Ba4Cd4P4Br3Cl (R3m)

This crystal was derived from BaSrPCl (R3m) by replacing Sr by Cd, then replacing 75% of the Cl by Br in an ordered pattern.

Structure relaxed by rev-vdW-DF2 in the program Quantum ESPRESSO. Also run on that structure: the hybrid HSE06+D3(BJ) (VASP). Relaxed separately: the machine-learned potential PET-MAD-S 1.6+D3(BJ).

Computing times, on virtual CPUs of a shared Intel Xeon server
Method | k-points | One run
rev-vdW-DF2 (Quantum ESPRESSO) | 4×4×4 | 3.7 min on 8 CPUs
r2SCAN+D3(BJ) (VASP) | 4×4×4 | not given
HSE06+D3(BJ) (VASP) | 2×2×2 | not given
PET-MAD-S 1.6+D3(BJ) | n/a | under 1 s on 1 CPU
One run is the wall time to compute the 16-atom cell from scratch, at fixed geometry with those k-points, plus any analysis of its bands, orbitals and charges, which differs between methods.

The formation energy's elemental references include the Br2 molecule and orthorhombic P.

The crystal is trigonal (R3m). Its primitive cell in POSCAR format:
Ba4Cd4P4Br3Cl
1.0
0 5.1123 7.1599
-4.4274 2.5562 -7.1599
-4.4274 -2.5562 7.1599
P Br Cl Cd Ba
4 3 1 4 4
Direct
0.2411 0.7589 0.2413
0.2411 0.2587 0.7411
0.7413 0.7589 0.7411
0.7444 0.2556 0.2444
0.7551 0.2449 0.7607
0.7551 0.7393 0.2551
0.2607 0.2449 0.2551
0.2474 0.7526 0.7474
0.5466 0.9564 0.0466
0.5466 0.4534 0.5436
0.0447 0.9553 0.5447
0.0436 0.4534 0.0466
0.0026 0.9974 0.998
0.0026 0.502 0.5026
0.498 0.9974 0.5026
0.4977 0.5023 0.9977

Property | Method and value
Band gap (eV) | rev-vdW-DF2 gives 1.18, HSE06+D3(BJ) gives 2.03
Formation energy (eV/atom) | rev-vdW-DF2 gives −1.184, PET-MAD-S 1.6+D3(BJ) gives −1.350
Volume per atom (Å³) | rev-vdW-DF2 gives 30.39, PET-MAD-S 1.6+D3(BJ) gives 29.64
Bulk modulus (GPa) | PET-MAD-S 1.6+D3(BJ) gives 29

In rev-vdW-DF2 the gap is nearly direct in this ordered cell; the valence edge is mainly P p; the conduction edge is mainly Cd s and P s.

At 0 K, PET-MAD-S 1.6+D3(BJ) finds no imaginary vibration at the zone centre.